Crystal record: Ru2NiAgAl6 (Amm2)

The starting structure is that of Ru2Al3 (I4/mmm), with 1/4 of the Ru replaced by Ni and 1/4 of the Ru replaced by Ag in one ordered arrangement.

Method
The geometry is from r2SCAN (500 eV cutoff) under symmetry constraints. Values from the hybrid HSE06 and the machine-learned potential PET-OMat-S follow a separate relaxation.

Computing times, on virtual CPUs of a shared AMD EPYC server
Method | k-points | One run
r2SCAN | 7×8×8 | 2.1 min on 1 CPU
r2SCAN+rVV10 | 7×8×8 | 2.4 min on 2 CPUs
HSE06 | 7×8×8 | 76 s on 8 CPUs
HISS | 7×8×8 | 70 s on 8 CPUs
PET-OMat-S | n/a | under 1 s on 1 CPU
One run is the wall time to compute the 10-atom cell from scratch, at fixed geometry with those k-points, plus any analysis of its bands, orbitals and charges, which differs between methods.

The properties listed below are for a state with no moment on Ni. HSE06 tends to make a metal's bands too wide and its moments too large, so a GGA is often nearer to measurement. The density of states is a broadened average over interpolated bands, and can be 20% or more from the value at the Fermi level itself.

Properties
Method | Formation energy (eV/atom) | Volume per atom (Å³) | Density of states at E_F (states/eV per atom)
r2SCAN | −0.504 | 13.83 | 0.13
HSE06 | −0.582 | 13.81 | 0.10
PET-OMat-S | −0.464 | 14.15 | n/a

It has no band gap in r2SCAN. It has none in HSE06 or HISS either.

Stability
At 0 K, PET-OMat-S finds it unstable, with imaginary vibration at the zone centre (down to 26i cm⁻¹).

Structure
The crystal is orthorhombic (Amm2). Its primitive cell in POSCAR format:
Ru2NiAgAl6
1.0
4.4207 0 0
0 2.2118 7.0729
0 -2.2118 7.0729
Al Ni Ru Ag
6 1 2 1
Direct
0 0.0051 0.0051
0 0.1957 0.1957
0 0.803 0.803
0.5 0.5033 0.5033
0.5 0.6903 0.6903
0.5 0.3029 0.3029
0 0.3907 0.3907
0 0.6044 0.6044
0.5 0.1061 0.1061
0.5 0.8985 0.8985